Relaxed structures: Hf3InN4

In Hf3InN4, one In atom in 4 was replaced by Mn or Sn. All runs used one cell of 32 atoms, in which the atoms and the lattice relaxed.

Mn substituting for In in Hf3InN4 (Pm-3m), 1 in 4, spin-polarized, relaxed in PBEsol (VASP):
{"group": "Im-3m", "cell": {"a": 9.037}, "sites": [["Hf", "24h", 0, 0.2451, 0.2451], ["In", "6b", 0, 0, 0.5], ["Mn", "2a", 0, 0, 0], ["N", "8c", 0.25, 0.25, 0.25], ["N", "12d", 0, 0.25, 0.5], ["N", "12e", 0, 0, 0.2483]]}

Sn substituting for In in Hf3InN4 (Pm-3m), 1 in 4, relaxed in PBEsol (VASP):
{"group": "Im-3m", "cell": {"a": 9.113}, "sites": [["Hf", "24h", 0, 0.2502, 0.2502], ["In", "6b", 0, 0, 0.5], ["N", "8c", 0.25, 0.25, 0.25], ["N", "12d", 0, 0.25, 0.5], ["N", "12e", 0, 0, 0.2551], ["Sn", "2a", 0, 0, 0]]}
